Monoclinic Mg3Zn3S2TeSe3 from first principles

Mg3Zn3S2TeSe3 was built from Mg3Zn3S2Te4 (Cm; itself made from ZnTe by substitution) by replacing 75% of the Te by Se in an ordered pattern.

We optimised the atoms and lattice with plane-wave r2SCAN, keeping the symmetry. For comparison we relaxed it with the hybrid HSE06 and PBEsol.

Computing times, on virtual CPUs of a shared Intel Xeon server
Method | k-points | One run
r2SCAN | 6×3×6 | 2.8 min on 2 CPUs
PBEsol | 6×3×6 | 3 min on 1 CPU
DD-RSH-CAM | 3×2×3 | 3.7 min on 1 CPU
HSE06 | 4×2×4 | 3.7 min on 2 CPUs
One run is the wall time to compute the 12-atom cell from scratch, at fixed geometry with those k-points, plus any analysis of its bands, orbitals and charges, which differs between methods. One run of DD-RSH-CAM leaves out the run for its permittivity. Semilocal runs correct the energies, forces and stresses of HSE06 for a coarse k-mesh, and a single run's time leaves them out.

Spin-orbit coupling is left out of the properties listed below, though the crystal holds Te. The formation energy's elemental references include the S8 molecule. The HSE06 k-mesh is coarse, which can put its gap about 0.05 eV off.

{"space_group": "Cm (No. 8)", "abc_angstrom": [17.81, 4.101, 8.204], "angles": [90, 103.51, 90], "sites": [["Mg", "2a", 0.4896, 0, 0.2478], ["Mg", "2a", 0.1684, 0, 0.5555], ["Mg", "2a", 0.5017, 0, 0.7523], ["S", "2a", 0.9117, 0, 0.2129], ["S", "2a", 0.2566, 0, 0.3676], ["Zn", "2a", 0.8422, 0, 0.9307], ["Zn", "2a", 0.1676, 0, 0.1042], ["Zn", "2a", 0.8304, 0, 0.4054], ["Te", "2a", 0.2514, 0, 0.8826], ["Se", "2a", 0.5854, 0, 0.056], ["Se", "2a", 0.5825, 0, 0.5335], ["Se", "2a", 0.9125, 0, 0.7014]]}

Method | Band gap (eV) | Formation energy (eV/atom) | Volume per atom (Å³) | Mean static permittivity
r2SCAN | 1.82 | −1.123 | 24.27 | 8.2
HSE06 | 2.23 | −1.103 | 24.51 | n/a
PBEsol | 1.22 | −0.916 | 23.95 | n/a

In r2SCAN the gap is nearly direct; the valence edge is mainly Te p. The hybrid DD-RSH-CAM in a DFT program disagrees on the band gap, giving 2.88 eV.

At 0 K, r2SCAN finds no imaginary vibration at the zone centre.